Relaxed structures: Y2OS2

In Y2OS2, every Y atom was replaced by Sc, Lu or Bi. Each began in the structure of Y2OS2, and the atoms and the lattice relaxed within its symmetry.

Y2OS2 (P21/c), relaxed in HSE06 (VASP):
{"group": "P2_1/c", "cell": {"a": 8.256, "b": 6.868, "c": 6.844, "beta": 99.42}, "sites": [["O", "4e", 0.1166, 0.5871, 0.1494], ["S", "4e", 0.1802, 0.133, 0.076], ["S", "4e", 0.4248, 0.7234, 0.9696], ["Y", "4e", 0.0754, 0.6448, 0.8219], ["Y", "4e", 0.3609, 0.0539, 0.7498]]}

Y2OS2 (P21/c), relaxed in PBEsol (GPAW):
{"group": "P2_1/c", "cell": {"a": 8.165, "b": 6.823, "c": 6.792, "beta": 99.73}, "sites": [["O", "4e", 0.1167, 0.5872, 0.1497], ["S", "4e", 0.1813, 0.1327, 0.0742], ["S", "4e", 0.4235, 0.7221, 0.97], ["Y", "4e", 0.0756, 0.6443, 0.821], ["Y", "4e", 0.3625, 0.0541, 0.7502]]}

Lu2OS2 (P21/c), relaxed in PBEsol (GPAW):
{"group": "P2_1/c", "cell": {"a": 8.03, "b": 6.687, "c": 6.688, "beta": 99.89}, "sites": [["Lu", "4e", 0.0752, 0.6465, 0.824], ["Lu", "4e", 0.3629, 0.0542, 0.7526], ["O", "4e", 0.1171, 0.587, 0.1504], ["S", "4e", 0.1832, 0.1292, 0.0822], ["S", "4e", 0.4251, 0.7209, 0.9692]]}

Bi2OS2 (P21/c), relaxed in HSE06 (VASP):
{"group": "P2_1/c", "cell": {"a": 8.39, "b": 7.479, "c": 7.124, "beta": 100.22}, "sites": [["Bi", "4e", 0.0594, 0.6405, 0.8265], ["Bi", "4e", 0.3755, 0.0638, 0.7229], ["O", "4e", 0.1201, 0.5681, 0.1362], ["S", "4e", 0.1764, 0.1539, 0.0803], ["S", "4e", 0.4208, 0.7175, 0.9822]]}

Bi2OS2 (P21/c), relaxed in PBEsol (GPAW):
{"group": "P2_1/c", "cell": {"a": 8.344, "b": 7.342, "c": 6.991, "beta": 100.07}, "sites": [["Bi", "4e", 0.0682, 0.6395, 0.815], ["Bi", "4e", 0.3714, 0.058, 0.7375], ["O", "4e", 0.1201, 0.5737, 0.1408], ["S", "4e", 0.1784, 0.148, 0.0763], ["S", "4e", 0.4169, 0.7184, 0.9748]]}

Bi2OS2 (P21/c), relaxed in r2SCAN (VASP):
{"group": "P2_1/c", "cell": {"a": 8.406, "b": 7.451, "c": 7.135, "beta": 100.26}, "sites": [["Bi", "4e", 0.0633, 0.6414, 0.8244], ["Bi", "4e", 0.3743, 0.062, 0.7267], ["O", "4e", 0.1201, 0.5701, 0.138], ["S", "4e", 0.1777, 0.1504, 0.082], ["S", "4e", 0.4187, 0.7185, 0.9796]]}
